Relaxed structures: KPdF3

In KPdF3, every Pd atom was replaced by Mg, Zn or Pt. Each began in the structure of KPdF3, and the atoms and the lattice relaxed within its symmetry.

KPdF3 (Pm-3m), relaxed in r2SCAN (VASP):
{"group": "Pm-3m", "cell": {"a": 4.238}, "sites": [["F", "3d", 0, 0, 0.5], ["K", "1b", 0.5, 0.5, 0.5], ["Pd", "1a", 0, 0, 0]]}

KPdF3 (Pm-3m), relaxed in AM05 (Quantum ESPRESSO):
{"group": "Pm-3m", "cell": {"a": 4.258}, "sites": [["F", "3d", 0, 0, 0.5], ["K", "1b", 0.5, 0.5, 0.5], ["Pd", "1a", 0, 0, 0]]}

KPdF3 (Pm-3m), relaxed in rSCAN (GPAW):
{"group": "Pm-3m", "cell": {"a": 4.245}, "sites": [["F", "3d", 0, 0, 0.5], ["K", "1b", 0.5, 0.5, 0.5], ["Pd", "1a", 0, 0, 0]]}

KMgF3 (Pm-3m), relaxed in AM05 (Quantum ESPRESSO):
{"group": "Pm-3m", "cell": {"a": 4.024}, "sites": [["F", "3d", 0, 0, 0.5], ["K", "1b", 0.5, 0.5, 0.5], ["Mg", "1a", 0, 0, 0]]}

KMgF3 (Pm-3m), relaxed in rSCAN (GPAW):
{"group": "Pm-3m", "cell": {"a": 3.971}, "sites": [["F", "3d", 0, 0, 0.5], ["K", "1b", 0.5, 0.5, 0.5], ["Mg", "1a", 0, 0, 0]]}

KZnF3 (Pm-3m), relaxed in AM05 (Quantum ESPRESSO):
{"group": "Pm-3m", "cell": {"a": 4.082}, "sites": [["F", "3d", 0, 0, 0.5], ["K", "1b", 0.5, 0.5, 0.5], ["Zn", "1a", 0, 0, 0]]}

KZnF3 (Pm-3m), relaxed in rSCAN (GPAW):
{"group": "Pm-3m", "cell": {"a": 4.036}, "sites": [["F", "3d", 0, 0, 0.5], ["K", "1b", 0.5, 0.5, 0.5], ["Zn", "1a", 0, 0, 0]]}

KPtF3 (Pm-3m), unstable to distortion according to a learned potential, relaxed in PBEsol (VASP):
{"group": "Pm-3m", "cell": {"a": 4.304}, "sites": [["F", "3d", 0, 0, 0.5], ["K", "1b", 0.5, 0.5, 0.5], ["Pt", "1a", 0, 0, 0]]}

KPtF3 (Pm-3m), unstable to distortion according to a learned potential, relaxed in AM05 (Quantum ESPRESSO):
{"group": "Pm-3m", "cell": {"a": 4.324}, "sites": [["F", "3d", 0, 0, 0.5], ["K", "1b", 0.5, 0.5, 0.5], ["Pt", "1a", 0, 0, 0]]}

KPtF3 (Pm-3m), unstable to distortion according to a learned potential, relaxed in rSCAN (GPAW):
{"group": "Pm-3m", "cell": {"a": 4.312}, "sites": [["F", "3d", 0, 0, 0.5], ["K", "1b", 0.5, 0.5, 0.5], ["Pt", "1a", 0, 0, 0]]}

KZnF3 (Pm-3m), held on the lattice of KPdF3, relaxed in r2SCAN (VASP):
{"group": "Pm-3m", "cell": {"a": 4.238}, "sites": [["F", "3d", 0, 0, 0.5], ["K", "1b", 0.5, 0.5, 0.5], ["Zn", "1a", 0, 0, 0]]}

KZnF3 (Pm-3m), held on the lattice of KPdF3, relaxed in PBEsol (VASP):
{"group": "Pm-3m", "cell": {"a": 4.223}, "sites": [["F", "3d", 0, 0, 0.5], ["K", "1b", 0.5, 0.5, 0.5], ["Zn", "1a", 0, 0, 0]]}

KZnF3 (Pm-3m), held on the lattice of KPdF3, relaxed in AM05 (Quantum ESPRESSO):
{"group": "Pm-3m", "cell": {"a": 4.258}, "sites": [["F", "3d", 0, 0, 0.5], ["K", "1b", 0.5, 0.5, 0.5], ["Zn", "1a", 0, 0, 0]]}

KZnF3 (Pm-3m), held on the lattice of KPdF3, relaxed in rSCAN (GPAW):
{"group": "Pm-3m", "cell": {"a": 4.245}, "sites": [["F", "3d", 0, 0, 0.5], ["K", "1b", 0.5, 0.5, 0.5], ["Zn", "1a", 0, 0, 0]]}
